Relaxed structures from a DFT study of C on Al's site in AlN (P63mc)

They can include metastable forms and reference structures, such as a clean host or a free molecule. Learned potentials proposed many of the starting structures, and made any amorphous part.

A periodic cell (Al31CN32, charge +1), relaxed in DD-RSH-CAM:
64
Lattice="7.7677 2.6908 -4.9791 -1.5535 8.0724 -4.9791 7.7677 2.6908 4.9791" pbc="T T T"
N 7.743 9.858 -8.055
N 4.652 9.848 -8.047
Al 6.207 8.942 -7.45
N 4.632 6.284 -5.563
N 9.287 8.925 -5.555
N 3.043 8.975 -5.555
N 10.885 11.694 -5.554
N 7.762 5.966 -5.465
N 6.214 8.91 -5.548
Al 4.699 4.521 -4.955
C 7.761 4.48 -4.952
Al 6.192 7.105 -4.955
Al 9.326 7.118 -4.953
Al -0.074 7.194 -4.957
Al 3.074 7.182 -4.96
Al 4.643 9.856 -4.982
Al 7.749 9.862 -4.976
Al 10.863 9.861 -4.972
Al 12.468 12.566 -4.953
N 7.757 4.479 -3.391
N 1.52 4.464 -3.06
N 4.651 4.486 -3.075
N 10.861 4.493 -3.076
N 3.088 7.176 -3.054
N 6.2 7.167 -3.075
N 9.324 7.177 -3.069
N 12.451 7.159 -3.055
N 13.997 9.838 -3.055
N 4.653 9.889 -3.059
N 7.747 9.89 -3.056
N 10.864 9.862 -3.074
Al 6.208 3.578 -2.557
Al 9.312 3.583 -2.558
Al 7.764 6.272 -2.56
Al 3.095 3.585 -2.489
Al 1.53 6.265 -2.482
Al 4.645 6.277 -2.468
Al 10.885 6.282 -2.471
Al 3.098 8.98 -2.48
Al 6.201 8.963 -2.487
Al 9.304 8.981 -2.484
Al 12.418 8.963 -2.487
Al 10.847 11.653 -2.484
N 7.774 6.251 -0.65
N 3.112 3.592 -0.587
N 6.234 3.578 -0.647
N 9.307 3.585 -0.648
N 4.655 6.27 -0.571
N 10.914 6.293 -0.57
N 6.201 8.948 -0.586
N 9.272 9.007 -0.576
N 1.278 1.047 -0.489
N 14.238 6.424 -0.483
Al 3.046 1.831 0.022
Al 4.677 4.473 0.001
Al 7.769 4.475 -0.031
Al 10.859 4.487 0.003
Al 6.222 7.151 0
Al 9.309 7.18 -0.004
N 7.758 4.478 1.844
N 10.834 4.473 1.923
Al 6.261 3.612 2.512
Al 9.257 3.613 2.508
Al 7.76 6.208 2.508

A periodic cell (Al31CN32, net moment 1 μB), relaxed in DD-RSH-CAM:
64
Lattice="7.7677 2.6908 -4.9791 -1.5535 8.0724 -4.9791 7.7677 2.6908 4.9791" pbc="T T T"
N 4.656 9.834 -8.068
N 7.741 9.875 -8.044
Al 6.205 8.942 -7.457
N 4.63 6.26 -5.569
N 6.236 8.885 -5.557
N 9.288 8.927 -5.555
N 3.073 8.973 -5.571
N 10.816 11.599 -5.558
N 7.863 6.034 -5.44
Al 6.209 7.07 -4.952
Al 3.084 7.179 -4.968
Al 4.667 9.847 -5.018
Al 10.85 9.833 -4.968
Al 7.751 9.854 -4.964
Al 12.369 12.543 -5.004
Al 9.368 7.149 -4.939
Al -0.1 7.235 -4.947
C 8.268 4.774 -4.762
N 7.887 4.553 -3.353
N 4.646 4.488 -3.098
N 10.893 4.494 -3.063
N 3.086 7.162 -3.07
N 6.213 7.156 -3.073
N 9.33 7.207 -3.056
N 12.417 7.171 -3.116
N 4.653 9.842 -3.122
N 10.861 9.863 -3.066
N 1.509 4.464 -3.049
N 13.996 9.834 -3.044
N 7.746 9.899 -3.04
Al 6.234 3.588 -2.659
Al 3.102 3.59 -2.497
Al 9.353 3.592 -2.507
Al 1.528 6.266 -2.48
Al 4.646 6.268 -2.487
Al 7.786 6.306 -2.509
Al 10.88 6.288 -2.465
Al 12.415 8.948 -2.49
Al 3.111 8.962 -2.475
Al 6.192 8.964 -2.491
Al 9.303 8.997 -2.463
Al 10.851 11.661 -2.494
N 6.25 3.578 -0.701
N 3.135 3.601 -0.601
N 9.29 3.576 -0.615
N 13.772 6.154 -0.634
N 4.653 6.276 -0.589
N 7.742 6.259 -0.616
N 10.787 6.288 -0.572
N 6.184 8.958 -0.586
N 9.252 9.028 -0.561
N 1.39 1.101 -0.461
Al 3.116 1.847 0.034
Al 4.696 4.477 -0.034
Al 7.748 4.47 -0.007
Al 10.844 4.482 -0.002
Al 12.395 7.136 -0.027
Al 6.202 7.165 0.009
Al 9.262 7.194 0.015
N 7.717 4.457 1.88
N 10.828 4.477 1.918
Al 6.17 3.554 2.543
Al 9.245 3.63 2.529
Al 7.759 6.193 2.533

A periodic cell (Al31CN32, charge -1), relaxed in DD-RSH-CAM:
64
Lattice="7.7677 2.6908 -4.9791 -1.5535 8.0724 -4.9791 7.7677 2.6908 4.9791" pbc="T T T"
N 4.65 9.837 -8.068
N 7.741 9.871 -8.039
Al 6.198 8.944 -7.457
Al 3.072 8.979 -7.454
N 4.61 6.27 -5.572
N 6.215 8.891 -5.56
N 3.038 8.994 -5.555
N 10.82 11.58 -5.556
N 7.793 6.069 -5.498
N 9.287 8.885 -5.537
Al 6.211 7.064 -4.967
Al -0.105 7.247 -4.952
Al 3.062 7.198 -4.969
Al 7.754 9.828 -4.966
Al 10.836 9.81 -4.966
Al 4.642 9.852 -5.021
Al 12.364 12.535 -5.004
Al 9.347 7.014 -4.912
C 8.562 4.948 -4.686
N 7.91 4.563 -3.322
N 1.51 4.462 -3.065
N 4.658 4.494 -3.115
N 3.082 7.154 -3.066
N 6.215 7.155 -3.077
N 12.416 7.174 -3.121
N 4.654 9.84 -3.122
N 13.987 9.838 -3.054
N 10.857 9.869 -3.062
N 10.907 4.488 -3.026
N 9.33 7.219 -3.024
N 7.743 9.891 -3.047
Al 6.261 3.604 -2.69
Al 3.111 3.594 -2.514
Al 9.353 3.595 -2.494
Al 1.525 6.25 -2.46
Al 4.649 6.268 -2.493
Al 7.792 6.298 -2.501
Al 10.877 6.287 -2.457
Al 3.113 8.954 -2.474
Al 6.193 8.962 -2.495
Al 9.3 8.998 -2.461
Al 12.409 8.952 -2.491
N 6.259 3.582 -0.712
N 3.174 3.626 -0.645
N 9.296 3.56 -0.603
N 13.743 6.134 -0.645
N 4.656 6.277 -0.593
N 7.739 6.26 -0.607
N 10.786 6.284 -0.566
N 6.179 8.951 -0.589
N 9.244 9.025 -0.559
N 1.388 1.036 -0.513
Al 4.704 4.476 -0.048
Al 7.753 4.464 -0.009
Al 10.849 4.473 -0.005
Al 12.394 7.142 -0.035
Al 6.198 7.166 0.007
Al 9.262 7.196 0.009
Al 2.993 1.901 0.064
N 7.717 4.456 1.872
N 10.829 4.479 1.904
Al 6.173 3.555 2.543
Al 9.246 3.624 2.533
Al 7.753 6.197 2.535
